Crystal record: LaInCu2O2Te2 (P4mm)

This crystal was modelled from LaYCu2O2Te2 (P4mm) by replacing Y by In.

We optimised the atoms and lattice with plane-wave r2SCAN in VASP, keeping the symmetry. For comparison we relaxed it with PBEsol (VASP) and the machine-learned potential MACE-MPA-0.

Computing times, on virtual CPUs of a shared Intel Xeon server
Method | k-points | One run
r2SCAN (VASP) | 10×10×4 | 9.5 min on 6 CPUs
PBEsol (VASP) | 10×10×4 | 3.6 min on 2 CPUs
HSE06 (VASP) | 6×6×3 | 26 min on 16 CPUs
MACE-MPA-0 | n/a | under 1 s on 1 CPU
One run is the wall time to compute the 8-atom cell from scratch, at fixed geometry with those k-points, plus any analysis of its bands, orbitals and charges, which differs between methods.

A machine-learned potential finds that this structure, once disturbed, distorts and gains at least 57 meV per atom. The density of states is a broadened average over interpolated bands, and can be 20% or more from the value at the Fermi level itself.

The crystal is tetragonal (P4mm). Its primitive cell in extended XYZ format, in Å:
8
Lattice="4.0574 0 0 0 4.0574 0 0 0 9.5688" pbc="T T T"
O 2.029 0 1.266
O 0 2.029 1.266
Cu 2.029 0 5.964
Cu 0 2.029 5.964
In 2.029 2.029 2.299
Te 0 0 4.265
Te 2.029 2.029 7.614
La 0 0 0.094

Property | Method and value
Formation energy (eV/atom) | r2SCAN gives −1.369, PBEsol gives −1.237, MACE-MPA-0 gives −1.278
Volume per atom (Å³) | r2SCAN gives 19.69, PBEsol gives 19.07, MACE-MPA-0 gives 19.70
Density of states at E_F (states/eV per atom) | r2SCAN gives 0.24, PBEsol gives 0.23

It has no band gap in r2SCAN, and the states at the Fermi level are mainly Te p and Cu d.

At 0 K, MACE-MPA-0 finds almost no stiffness against one strain.